Crystal record: CaAg4Sb2 (R-3m)

This crystal was derived from CaAg4Bi2 (R-3m; itself made from SrAg4Sb2 by substitution) by replacing Bi by Sb.

Method
Structure relaxed by PBE in a DFT program. Relaxed separately: the machine-learned potential MACE-MPA-0.

Computing times, on virtual CPUs of a shared Intel Xeon (Granite Rapids) server
Method | k-points | One run
PBE | 9×9×9 | 93 s on 1 CPU
r2SCAN | 9×9×9 | 2.5 min on 1 CPU
MACE-MPA-0 | n/a | under 1 s on 1 CPU
One run is the wall time to compute the 7-atom cell from scratch, at fixed geometry with those k-points, plus any analysis of its bands, orbitals and charges, which differs between methods.

The density of states is a broadened average over interpolated bands, and can be 20% or more from the value at the Fermi level itself.

Structure
data_CaAg4Sb2
_symmetry_space_group_name_H-M 'R-3m'
_symmetry_Int_Tables_number 166
_cell_length_a 4.756
_cell_length_b 4.756
_cell_length_c 24.34
_cell_angle_alpha 90
_cell_angle_beta 90
_cell_angle_gamma 120
loop_
_atom_site_label
_atom_site_fract_x
_atom_site_fract_y
_atom_site_fract_z
Ca1 0 0 0
Ag1 0 0 0.1428
Ag2 0 0 0.4325
Sb1 0 0 0.2605

Properties
Property | PBE | MACE-MPA-0
Formation energy (eV/atom) | −0.281 | −0.277
Volume per atom (Å³) | 22.71 | 22.81
Bulk modulus (GPa) | n/a | 49
Density of states at E_F (states/eV per atom) | 0.16 | n/a

It has no band gap in PBE, and the states at the Fermi level are mainly Sb p, Ag d and Ag p.

Stability
At 0 K, MACE-MPA-0 finds a vibration that is very soft or unstable.